Relaxed structures: Cs3In2I5

In Cs3In2I5, a fraction x of the Cs atoms was replaced by K. Every composition used one cell of 10 atoms with 3 of these sites, and the atoms and the lattice relaxed.

Cs3In2I5 (C2/m), relaxed in PBEsol (our DFT code):
{"group": "C2/m", "cell": {"a": 17.139, "b": 5.177, "c": 12.501, "beta": 119.26}, "sites": [["Cs", "2a", 0, 0, 0], ["Cs", "4i", 0.2117, 0, 0.7902], ["I", "2c", 0, 0, 0.5], ["I", "4i", 0.0929, 0.5, 0.8765], ["I", "4i", 0.1883, 0, 0.3276], ["In", "4i", 0.0942, 0.5, 0.4092]]}

Cs3In2I5 (C2/m), relaxed in N12 (VASP):
{"group": "C2/m", "cell": {"a": 17.499, "b": 5.281, "c": 12.857, "beta": 119.31}, "sites": [["Cs", "2a", 0, 0, 0], ["Cs", "4i", 0.2083, 0, 0.7894], ["I", "2c", 0, 0, 0.5], ["I", "4i", 0.0936, 0.5, 0.8803], ["I", "4i", 0.19, 0, 0.3252], ["In", "4i", 0.0948, 0.5, 0.4049]]}

Cs3In2I5 (C2/m), relaxed in LDA (CP2K):
{"group": "C2/m", "cell": {"a": 16.888, "b": 5.108, "c": 12.207, "beta": 119.05}, "sites": [["Cs", "2a", 0, 0, 0], ["Cs", "4i", 0.2125, 0, 0.7905], ["I", "2c", 0, 0, 0.5], ["I", "4i", 0.0931, 0.5, 0.8757], ["I", "4i", 0.188, 0, 0.3281], ["In", "4i", 0.0941, 0.5, 0.4108]]}

Cs2KIn2I5 (C2/m), relaxed in N12 (VASP):
{"group": "C2/m", "cell": {"a": 17.452, "b": 5.158, "c": 12.551, "beta": 118.97}, "sites": [["Cs", "4i", 0.206, 0, 0.7945], ["I", "2c", 0, 0, 0.5], ["I", "4i", 0.0844, 0.5, 0.8886], ["I", "4i", 0.1813, 0, 0.3059], ["In", "4i", 0.094, 0.5, 0.3979], ["K", "2a", 0, 0, 0]]}

Cs2KIn2I5 (C2/m), relaxed in r2SCAN (our DFT code):
{"group": "C2/m", "cell": {"a": 17.591, "b": 5.159, "c": 12.381, "beta": 118.82}, "sites": [["Cs", "4i", 0.2073, 0, 0.7955], ["I", "2c", 0, 0, 0.5], ["I", "4i", 0.0831, 0.5, 0.8858], ["I", "4i", 0.1789, 0, 0.3035], ["In", "4i", 0.0945, 0.5, 0.4012], ["K", "2a", 0, 0, 0]]}

Cs2KIn2I5 (C2/m), relaxed in LDA (CP2K):
{"group": "C2/m", "cell": {"a": 16.807, "b": 4.975, "c": 11.97, "beta": 119.05}, "sites": [["Cs", "4i", 0.2081, 0, 0.7991], ["I", "2c", 0, 0, 0.5], ["I", "4i", 0.0805, 0.5, 0.8834], ["I", "4i", 0.182, 0, 0.3083], ["In", "4i", 0.0988, 0.5, 0.4108], ["K", "2a", 0, 0, 0]]}

CsK2In2I5 (C2/m), relaxed in N12 (VASP):
{"group": "C2/m", "cell": {"a": 16.882, "b": 5.094, "c": 12.442, "beta": 119.27}, "sites": [["Cs", "2a", 0, 0, 0], ["I", "2c", 0, 0, 0.5], ["I", "4i", 0.1105, 0.5, 0.8917], ["I", "4i", 0.2065, 0, 0.3202], ["In", "4i", 0.0967, 0.5, 0.4038], ["K", "4i", 0.2016, 0, 0.7919]]}

CsK2In2I5 (C2/m), relaxed in r2SCAN (our DFT code):
{"group": "C2/m", "cell": {"a": 16.944, "b": 5.088, "c": 12.386, "beta": 119.27}, "sites": [["Cs", "2a", 0, 0, 0], ["I", "2c", 0, 0, 0.5], ["I", "4i", 0.1128, 0.5, 0.894], ["I", "4i", 0.2085, 0, 0.3211], ["In", "4i", 0.0962, 0.5, 0.4026], ["K", "4i", 0.2022, 0, 0.7921]]}

K3In2I5 (C2/m), relaxed in PBEsol (our DFT code):
{"group": "C2/m", "cell": {"a": 16.262, "b": 4.906, "c": 12.017, "beta": 119.38}, "sites": [["I", "2c", 0, 0, 0.5], ["I", "4i", 0.099, 0.5, 0.8967], ["I", "4i", 0.1982, 0, 0.3052], ["In", "4i", 0.0986, 0.5, 0.4023], ["K", "2a", 0, 0, 0], ["K", "4i", 0.201, 0, 0.7973]]}

K3In2I5 (C2/m), relaxed in N12 (VASP):
{"group": "C2/m", "cell": {"a": 16.562, "b": 4.996, "c": 12.233, "beta": 119.38}, "sites": [["I", "2c", 0, 0, 0.5], ["I", "4i", 0.0995, 0.5, 0.8981], ["I", "4i", 0.1989, 0, 0.3037], ["In", "4i", 0.099, 0.5, 0.4013], ["K", "2a", 0, 0, 0], ["K", "4i", 0.2, 0, 0.7973]]}

K3In2I5 (C2/m), relaxed in LDA (CP2K):
{"group": "C2/m", "cell": {"a": 15.945, "b": 4.808, "c": 11.792, "beta": 119.43}, "sites": [["I", "2c", 0, 0, 0.5], ["I", "4i", 0.0995, 0.5, 0.8983], ["I", "4i", 0.199, 0, 0.3022], ["In", "4i", 0.099, 0.5, 0.4015], ["K", "2a", 0, 0, 0], ["K", "4i", 0.2, 0, 0.798]]}
